V5Ta3 (P4/mmm)

V5Ta3 was derived from V5Mo3 (P4/mmm) by replacing Mo by Ta.

Structure relaxed by r2SCAN in the program VASP. Relaxed separately: PBEsol (VASP) and the machine-learned potential PET-OMAD-S.

Computing times, on virtual CPUs of a shared AMD EPYC server
Method | k-points | One run
r2SCAN (VASP) | 12×12×3 | 3.7 min on 4 CPUs
PBEsol (VASP) | 12×12×3 | 2.7 min on 2 CPUs
OFR2 (VASP) | 12×12×3 | 4 min on 2 CPUs
TPSS (VASP) | 12×12×3 | 43 min on 2 CPUs
PET-OMAD-S | n/a | under 1 s on 1 CPU
One run is the wall time to compute the 8-atom cell from scratch, at fixed geometry with those k-points, plus any analysis of its bands, orbitals and charges, which differs between methods.

The density of states is a broadened average over interpolated bands, and can be 20% or more from the value at the Fermi level itself.

{"space_group": "P4/mmm (No. 123)", "abc_angstrom": [3.107, 3.107, 12.552], "angles": [90, 90, 90], "sites": [["V", "1a", 0, 0, 0], ["V", "2g", 0, 0, 0.2608], ["V", "2h", 0.5, 0.5, 0.3682], ["Ta", "1b", 0, 0, 0.5], ["Ta", "2h", 0.5, 0.5, 0.1275]]}

Property | r2SCAN | PBEsol | PET-OMAD-S
Formation energy (eV/atom) | 0.023 | 0.026 | 0.014
Volume per atom (Å³) | 15.15 | 14.76 | 14.73
Bulk modulus (GPa) | n/a | n/a | 171
Density of states at E_F (states/eV per atom) | 1.54 | 1.57 | n/a

It has no band gap in r2SCAN, and the states at the Fermi level are mainly V d and Ta d.

At 0 K, PET-OMAD-S finds no imaginary vibration in a supercell of 32 atoms. In r2SCAN it is unstable against its elements.